Hexagonal Ba2CuAu from first principles

Ba2CuAu was built from BaCu (P63/mmc) by replacing 50% of the Cu by Au in an ordered pattern.

Method
r2SCAN: meta-GGA DFT (our DFT code), gave the structure
HSE06: hybrid DFT (our DFT code), relaxed for itself
PBEsol: plane-wave DFT (our DFT code), relaxed for itself
PET-OMAD-S: machine-learned potential, relaxed for itself

Computing times, on virtual CPUs of a shared AMD EPYC server
Method | k-points | One run
r2SCAN (our DFT code) | 10×10×3 | 62 s on 1 CPU
r2SCAN (VASP) | 10×10×3 | not given
PBEsol (our DFT code) | 10×10×3 | 47 s on 1 CPU
r2SCAN+SOC (our DFT code) | 10×10×3 | 75 s on 6 CPUs
HSE06 (our DFT code) | 8×8×3 | 34 s on 8 CPUs
PET-OMAD-S | n/a | under 1 s on 1 CPU
One run is the wall time to compute the 8-atom cell from scratch, at fixed geometry with those k-points, plus any analysis of its bands, orbitals and charges, which differs between methods.

HSE06 tends to make a metal's bands too wide and its moments too large, so a GGA is often nearer to measurement. The density of states is a broadened average over interpolated bands, and can be 20% or more from the value at the Fermi level itself.

Structure
The crystal is hexagonal (P63/mmc). Its primitive cell in POSCAR format:
Ba2CuAu
1.0
4.619 0 0
-2.3095 4.0002 0
0 0 16.5897
Au Cu Ba
2 2 4
Direct
0 0 0.25
0 0 0.75
0.3333 0.6667 0.25
0.6667 0.3333 0.75
0.3333 0.6667 0.626
0.6667 0.3333 0.374
0.6667 0.3333 0.126
0.3333 0.6667 0.874

Properties
Property | r2SCAN | HSE06 | PBEsol | PET-OMAD-S
Formation energy (eV/atom) | −0.405 | −0.394 | −0.353 | −0.301
Volume per atom (Å³) | 38.32 | 39.20 | 36.05 | 36.45
Bulk modulus (GPa) | n/a | 18 | 20 | 23
Density of states within 0.4 eV of E_F (states/eV per atom) | 0.74 | 0.61 | 0.76 | n/a
Shear modulus (GPa) | n/a | 8 | 8 | 21
Debye temperature from elasticity (K) | n/a | 116 | 117 | 185

It has no band gap in r2SCAN. It has none in HSE06 either.

Stability
At 0 K, r2SCAN finds no imaginary vibration at the zone centre, though r2SCAN in the program VASP finds a vibration that is very soft or unstable. Its r2SCAN energy of mixing from BaCu and BaAu in the P63/mmc structure is −44 meV/atom.